Monoclinic Hf7TiC8 from first principles

The starting structure is that of HfC (Fm-3m), with 1/8 of the Hf replaced by Ti in one ordered arrangement.

Structure relaxed by r2SCAN in our DFT code. Relaxed separately: PBEsol (our DFT code), the hybrid HISS+SOC (our DFT code) and the machine-learned potential PET-MAD-S 1.6.

Computing times, on virtual CPUs of a shared AMD EPYC server
Method | k-points | One run
r2SCAN (our DFT code) | 6×6×6 | 77 s on 2 CPUs
r2SCAN (VASP) | 6×6×6 | not given
PBEsol (our DFT code) | 6×6×6 | 1.8 min on 1 CPU
r2SCAN+SOC (our DFT code) | 6×6×6 | 95 s on 6 CPUs
HSE06 (our DFT code) | 6×6×6 | 1.8 min on 12 CPUs
HISS+SOC (our DFT code) | 6×6×6 | 9.6 min on 16 CPUs
PET-MAD-S 1.6 | n/a | under 1 s on 1 CPU
PBEsol+DMFT (w2dynamics) | 6×6×6 | not given
One run is the wall time to compute the 16-atom cell from scratch, at fixed geometry with those k-points, plus any analysis of its bands, orbitals and charges, which differs between methods. DMFT's k-points and times are for primitive cells, which can have fewer atoms, and one run covers its bands and all the iterations of its loop.

The formation energy's elemental references include diamond-cubic C. HISS+SOC tends to make a metal's bands too wide and its moments too large, so a GGA is often nearer to measurement. HISS is a doubly range-separated hybrid on PBE, with exact exchange only at middle range. The density of states is a broadened average over interpolated bands, and can be 20% or more from the value at the Fermi level itself.

The crystal is monoclinic (C2/m). Its primitive cell in POSCAR format:
Hf7TiC8
1.0
5.6425 -3.2583 -0.001
5.6425 3.2583 -0.001
-1.8818 0 5.319
C Ti Hf
8 1 7
Direct
0.3692 0.8774 0.7466
0.8774 0.3692 0.7466
0.1232 0.1232 0.2536
0.6252 0.6252 0.2497
0.8768 0.8768 0.7464
0.3748 0.3748 0.7503
0.6308 0.1226 0.2534
0.1226 0.6308 0.2534
0 0 0.5
0.7518 0.2482 0
0.2482 0.7518 0
0.5 0.5 0.5
0.2492 0.2492 0.9992
0.7508 0.7508 0.0008
0 0.5 0.5
0.5 0 0.5

At 0 K, PBEsol finds no imaginary vibration at the zone centre.

Property | Method and value
Formation energy (eV/atom) | r2SCAN gives −1.107, PBEsol gives −0.974, PET-MAD-S 1.6 gives −1.103
Bulk modulus (GPa) | PBEsol gives 248, PET-MAD-S 1.6 gives 222
Density of states within 0.4 eV of E_F (states/eV per atom) | r2SCAN gives 0.13, PBEsol gives 0.15, HISS+SOC gives 0.08
Shear modulus (GPa) | PBEsol gives 186, PET-MAD-S 1.6 gives 177